Crystal record: Mn3NiSiO7 (P63)

The starting structure is that of Mn4SiO7 (P63), with the Mn on one of its sites replaced by Ni.

Method
VASP relaxed the atoms and the lattice in PBE+U, with PBE PAW potentials (O, Si, Mn_pv, Ni_pv), a 520 eV cutoff, Gaussian smearing of 0.05 eV, U = 3.9 eV on Mn d, U = 6.2 eV on Ni d and 3×3×5 k-points along the computed cell's own vectors. r2SCAN was run once at that geometry, with no U, from the same starting spins. The spins are collinear and spin–orbit coupling is left out, so no moment has an orbital part. An atom's moment is the part within a sphere round it, so the atoms' moments needn't add up to the cell's. In a test, such moments on V to Ni lay typically 0.2 to 0.4 μB from measured ordered moments. In a test, a search of spin orders like the one below ended with antiparallel spins for three in four known antiferromagnets, and with parallel ones for seven in eight ferromagnets.

Computing times, on virtual CPUs of a shared server
Method | k-points | Work | Runs | Total CPU time
PBE+U (VASP) | 3×3×5 | 1 cell of 24 atoms, relaxed | 10 | 3.6 h
r2SCAN (VASP) | 3×3×5 | 1 cell of 24 atoms, fixed geometry | 1 | 49 min
A total includes any relaxation, mostly from another method's geometry, and further runs for band edges, spin states, other properties or references, whose cells and meshes can differ.

In a metal, r2SCAN tends to overstate moments. The PBE+U formation energy is against the pure elements, each relaxed by the same method but with no U on Mn or Ni. It includes the fitted corrections of Wang et al. (2021) that the Materials Project uses: −0.687 eV for each O, −1.668 eV for each Mn and −2.541 eV for each Ni. In a test on known compounds, such values lay typically 0.05 eV per atom from measured enthalpies, and over 0.18 in one case of ten. It doesn't show whether the crystal is stable against other compounds.

Structure
The crystal is hexagonal (P63). Its 24-atom cell in POSCAR format:
Mn3NiSiO7
1.0
7.9631 0 0
-3.9816 6.8963 0
0 0 4.8321
O Si Mn Ni
14 2 6 2
Direct
0.6667 0.3333 0.2155
0.3333 0.6667 0.7155
0.1693 0.936 0.7461
0.936 0.7667 0.2461
0.2333 0.1693 0.2461
0.7667 0.8307 0.7461
0.064 0.2333 0.7461
0.8307 0.064 0.2461
0.3967 0.8783 0.2041
0.8783 0.4816 0.7041
0.5184 0.3967 0.7041
0.4816 0.6033 0.2041
0.6033 0.1217 0.7041
0.1217 0.5184 0.2041
0.3333 0.6667 0.0565
0.6667 0.3333 0.5565
0.7178 0.6021 0.991
0.3979 0.1157 0.991
0.8843 0.2822 0.991
0.1157 0.7178 0.491
0.6021 0.8843 0.491
0.2822 0.3979 0.491
0 0 0.4964
0 0 0.9964

Spin moments in μB, in the same order of atoms:
PBE+U: −0.02 −0.02 −0.05 −0.05 −0.05 −0.05 −0.05 −0.05 0.02 0.02 0.02 0.02 0.02 0.02 0.02 0.02 4.30 4.30 4.30 4.30 4.30 4.30 1.70 1.70
r2SCAN: 0.02 0.02 0.07 0.07 0.07 0.07 0.07 0.07 0.06 0.06 0.06 0.06 0.06 0.06 0.02 0.02 4.16 4.16 4.16 4.16 4.16 4.16 1.53 1.53

Results
Property | Method and value
Net spin moment of the 24-atom cell | PBE+U gives 30.00 μB, r2SCAN gives 30.00 μB
Formation energy | PBE+U gives −2.125 eV/atom
Volume | PBE+U gives 11.06 Å³ per atom

In PBE+U the state given has parallel spins, and no gap or one of under 0.1 eV. Its spins started with sizes of 5 μB on Mn and 3 μB on Ni. The crystal was first relaxed from a start with parallel spins, and two other patterns of signs were then tried at that geometry. The first state is the one given. The nearest other had antiparallel spins that cancel, and lay 98 meV per atom of Mn or Ni above it. An order that wasn't tried may lie lower. The relaxation kept the symmetry of the atoms and their starting spins. Any distortions of under 0.02 Å were then averaged out.